Relaxed structures: GaAl3N3Sb

One point defect at a time was put into a sheet of GaAl3N3Sb: Al vacancy (site 3 of 3); Sb vacancy. The perfect cell has 32 atoms. Its lattice was held, and the atoms relaxed.

A sheet of GaAl3N3Sb, relaxed in r2SCAN:
32
Lattice="6.2066 0 0 -3.1033 5.3751 0 0 0 23.3528" pbc="T T F"
Sb 0 0 6.51
Sb 3.103 0 6.51
Sb -1.552 2.688 6.51
Sb 1.552 2.688 6.51
Al 0 0 9.264
Al 3.103 0 9.264
Al -1.552 2.688 9.264
Al 1.552 2.688 9.264
N 0 1.792 9.86
N 3.103 1.792 9.86
N -1.552 4.479 9.86
N 1.552 4.479 9.86
Al 0 1.792 11.764
Al 3.103 1.792 11.764
Al -1.552 4.479 11.764
Al 1.552 4.479 11.764
N 0 0 12.348
N 3.103 0 12.348
N -1.552 2.688 12.348
N 1.552 2.688 12.348
Al 0 0 14.252
Al 3.103 0 14.252
Al -1.552 2.688 14.252
Al 1.552 2.688 14.252
N 0 1.792 14.823
N 3.103 1.792 14.823
N -1.552 4.479 14.823
N 1.552 4.479 14.823
Ga 0 1.792 16.84
Ga 3.103 1.792 16.84
Ga -1.552 4.479 16.84
Ga 1.552 4.479 16.84

A sheet of GaAl3N3Sb, relaxed in PBEsol:
32
Lattice="6.2038 0 0 -3.1019 5.3726 0 0 0 23.3528" pbc="T T F"
Sb 0 0 6.505
Sb 3.102 0 6.505
Sb -1.551 2.686 6.505
Sb 1.551 2.686 6.505
Al 0 0 9.252
Al 3.102 0 9.252
Al -1.551 2.686 9.252
Al 1.551 2.686 9.252
N 0 1.791 9.856
N 3.102 1.791 9.856
N -1.551 4.477 9.856
N 1.551 4.477 9.856
Al 0 1.791 11.762
Al 3.102 1.791 11.762
Al -1.551 4.477 11.762
Al 1.551 4.477 11.762
N 0 0 12.35
N 3.102 0 12.35
N -1.551 2.686 12.35
N 1.551 2.686 12.35
Al 0 0 14.256
Al 3.102 0 14.256
Al -1.551 2.686 14.256
Al 1.551 2.686 14.256
N 0 1.791 14.833
N 3.102 1.791 14.833
N -1.551 4.477 14.833
N 1.551 4.477 14.833
Ga 0 1.791 16.847
Ga 3.102 1.791 16.847
Ga -1.551 4.477 16.847
Ga 1.551 4.477 16.847

A neutral Al vacancy (site 3 of 3) in a sheet of GaAl3N3Sb, 32-atom cell, relaxed in r2SCAN:
31
Lattice="6.2066 0 0 -3.1033 5.3751 0 0 0 23.3528" pbc="T T F"
Sb 3.103 0.002 6.396
Sb 1.553 2.687 6.396
Sb 4.653 2.687 6.396
Sb 0 0 6.871
Al -1.544 2.692 9.261
Al 1.544 2.692 9.261
Al 0 5.366 9.261
N 3.103 1.792 9.829
N 0 1.862 9.845
N -1.491 4.444 9.845
N 1.491 4.444 9.845
Al 0 0 9.872
Al 0 1.823 11.818
Al 3.103 1.792 11.777
Al -1.524 4.464 11.818
Al 1.524 4.464 11.818
N 0 0 11.865
N 3.103 0.013 12.379
N 1.563 2.681 12.379
N 4.644 2.681 12.379
Al -1.549 2.689 14.286
Al 1.549 2.689 14.286
Al 0 5.372 14.286
N 3.103 1.792 14.881
N 0 1.889 14.865
N -1.468 4.431 14.865
N 1.468 4.431 14.865
Ga 0 1.511 16.633
Ga -1.794 4.619 16.633
Ga 1.794 4.619 16.633
Ga 3.103 1.792 16.826

A neutral Al vacancy (site 3 of 3) in a sheet of GaAl3N3Sb, 32-atom cell, relaxed in PBEsol:
31
Lattice="6.2038 0 0 -3.1019 5.3726 0 0 0 23.3528" pbc="T T F"
Sb 3.102 0.001 6.39
Sb 1.552 2.686 6.39
Sb 4.652 2.686 6.39
Sb 0 0 6.914
Al -1.544 2.69 9.242
Al 1.544 2.69 9.242
Al 0 5.365 9.242
N 3.102 1.791 9.819
N 0 1.863 9.84
N -1.488 4.441 9.84
N 1.488 4.441 9.84
Al 0 0 9.867
Al 0 1.826 11.815
Al 3.102 1.791 11.766
Al -1.521 4.46 11.815
Al 1.521 4.46 11.815
N 0 0 11.864
N 3.102 0.015 12.379
N 1.564 2.679 12.379
N 4.64 2.679 12.379
Al 3.102 0 14.287
Al -1.551 2.686 14.287
Al 1.551 2.686 14.287
N 3.102 1.791 14.889
N 0 1.877 14.866
N -1.476 4.434 14.866
N 1.476 4.434 14.866
Ga 0 1.527 16.652
Ga -1.779 4.609 16.652
Ga 1.779 4.609 16.652
Ga 3.102 1.791 16.838

A neutral Sb vacancy in a sheet of GaAl3N3Sb, 32-atom cell, relaxed in r2SCAN:
31
Lattice="6.2066 0 0 -3.1033 5.3751 0 0 0 23.3528" pbc="T T F"
Sb 3.103 0.116 6.499
Sb 1.652 2.63 6.499
Sb 4.555 2.63 6.499
Al 3.103 0.023 9.192
Al 1.571 2.676 9.192
Al 4.635 2.676 9.192
Al 0 0 9.593
N 0 1.81 9.856
N 3.103 1.792 9.873
N -1.536 4.47 9.856
N 1.536 4.47 9.856
Al 0 1.821 11.777
Al 3.103 1.792 11.753
Al -1.526 4.464 11.777
Al 1.526 4.464 11.777
N 0 0 12.291
N 3.103 0.003 12.357
N 1.554 2.686 12.357
N 4.652 2.686 12.357
Al 0 0 14.234
Al 3.103 0.003 14.26
Al 1.554 2.686 14.26
Al 4.652 2.686 14.26
N 0 1.786 14.808
N 3.103 1.792 14.828
N -1.556 4.482 14.808
N 1.556 4.482 14.808
Ga 0 1.783 16.839
Ga -1.559 4.484 16.839
Ga 1.559 4.484 16.839
Ga 3.103 1.792 16.851

A neutral Sb vacancy in a sheet of GaAl3N3Sb, 32-atom cell, relaxed in PBEsol:
31
Lattice="6.2038 0 0 -3.1019 5.3726 0 0 0 23.3528" pbc="T T F"
Sb 3.102 0.107 6.495
Sb 1.643 2.633 6.495
Sb 4.56 2.633 6.495
Al 3.102 0.023 9.184
Al 1.571 2.675 9.184
Al 4.633 2.675 9.184
Al 0 0 9.555
N 0 1.81 9.851
N 3.102 1.791 9.87
N -1.534 4.467 9.851
N 1.534 4.467 9.851
Al 0 1.818 11.774
Al 3.102 1.791 11.752
Al -1.528 4.464 11.774
Al 1.528 4.464 11.774
N 0 0 12.298
N 3.102 0.003 12.359
N 1.554 2.685 12.359
N 4.65 2.685 12.359
Al 0 0 14.238
Al 3.102 0.003 14.264
Al 1.553 2.685 14.264
Al 4.65 2.685 14.264
N 0 1.786 14.819
N 3.102 1.791 14.838
N -1.555 4.48 14.819
N 1.555 4.48 14.819
Ga 0 1.783 16.847
Ga -1.557 4.481 16.847
Ga 1.557 4.481 16.847
Ga 3.102 1.791 16.858
